Relaxed structures: La2Fe3

In La2Fe3, one Fe atom in 18 (6-fold site) was replaced by Mn, Mo or Ru. All runs used one cell of 30 atoms, in which the atoms and the lattice relaxed.

La2Fe3 (P-3m1), spin-polarized, relaxed in r2SCAN:
{"group": "P-3m1", "cell": {"a": 4.124, "c": 8.183}, "sites": [["Fe", "1a", 0, 0, 0], ["Fe", "2d", "1/3", "2/3", 0.059], ["La", "2d", "1/3", "2/3", 0.7053]]}

Mn substituting for Fe (6-fold site) in La2Fe3 (P-3m1), 1 in 18, spin-polarized, relaxed in r2SCAN:
{"group": "P-31m", "cell": {"a": 7.167, "c": 16.331}, "sites": [["Fe", "1b", 0, 0, 0.5], ["Fe", "2c", "1/3", "2/3", 0], ["Fe", "2d", "1/3", "2/3", 0.5], ["Fe", "6k", 0, 0.3332, 0.4705], ["Fe", "6k", 0, 0.3375, 0.9708], ["La", "6k", 0, 0.3314, 0.1473], ["La", "6k", 0, 0.3338, 0.6474], ["Mn", "1a", 0, 0, 0]]}

Mn substituting for Fe (6-fold site) in La2Fe3 (P-3m1), 1 in 18, spin-polarized, relaxed in PBEsol:
{"group": "P-31m", "cell": {"a": 7.028, "c": 15.735}, "sites": [["Fe", "1b", 0, 0, 0.5], ["Fe", "2c", "1/3", "2/3", 0], ["Fe", "2d", "1/3", "2/3", 0.5], ["Fe", "6k", 0, 0.3333, 0.4779], ["Fe", "6k", 0, 0.3342, 0.9768], ["La", "6k", 0, 0.3331, 0.1391], ["La", "6k", 0, 0.3334, 0.6396], ["Mn", "1a", 0, 0, 0]]}

Mo substituting for Fe (6-fold site) in La2Fe3 (P-3m1), 1 in 18, spin-polarized, relaxed in r2SCAN (doubtful):
{"group": "P-31m", "cell": {"a": 7.173, "c": 16.484}, "sites": [["Fe", "1b", 0, 0, 0.5], ["Fe", "2c", "1/3", "2/3", 0], ["Fe", "2d", "1/3", "2/3", 0.5], ["Fe", "6k", 0, 0.333, 0.4712], ["Fe", "6k", 0, 0.3373, 0.97], ["La", "6k", 0, 0.3344, 0.6456], ["La", "6k", 0, 0.3362, 0.1486], ["Mo", "1a", 0, 0, 0]]}

Mo substituting for Fe (6-fold site) in La2Fe3 (P-3m1), 1 in 18, spin-polarized, relaxed in PBEsol:
{"group": "P-31m", "cell": {"a": 7.063, "c": 15.732}, "sites": [["Fe", "1b", 0, 0, 0.5], ["Fe", "2c", "1/3", "2/3", 0], ["Fe", "2d", "1/3", "2/3", 0.5], ["Fe", "6k", 0, 0.3333, 0.4784], ["Fe", "6k", 0, 0.3381, 0.976], ["La", "6k", 0, 0.3332, 0.6388], ["La", "6k", 0, 0.3394, 0.1424], ["Mo", "1a", 0, 0, 0]]}

Ru substituting for Fe (6-fold site) in La2Fe3 (P-3m1), 1 in 18, spin-polarized, relaxed in r2SCAN:
{"group": "P-31m", "cell": {"a": 7.186, "c": 16.386}, "sites": [["Fe", "1b", 0, 0, 0.5], ["Fe", "2c", "1/3", "2/3", 0], ["Fe", "2d", "1/3", "2/3", 0.5], ["Fe", "6k", 0, 0.3329, 0.4708], ["Fe", "6k", 0, 0.3391, 0.9706], ["La", "6k", 0, 0.3309, 0.1472], ["La", "6k", 0, 0.3345, 0.6465], ["Ru", "1a", 0, 0, 0]]}

Ru substituting for Fe (6-fold site) in La2Fe3 (P-3m1), 1 in 18, spin-polarized, relaxed in PBEsol:
{"group": "P-31m", "cell": {"a": 7.074, "c": 15.679}, "sites": [["Fe", "1b", 0, 0, 0.5], ["Fe", "2c", "1/3", "2/3", 0], ["Fe", "2d", "1/3", "2/3", 0.5], ["Fe", "6k", 0, 0.3334, 0.4784], ["Fe", "6k", 0, 0.3385, 0.9771], ["La", "6k", 0, 0.3334, 0.639], ["La", "6k", 0, 0.3353, 0.1406], ["Ru", "1a", 0, 0, 0]]}
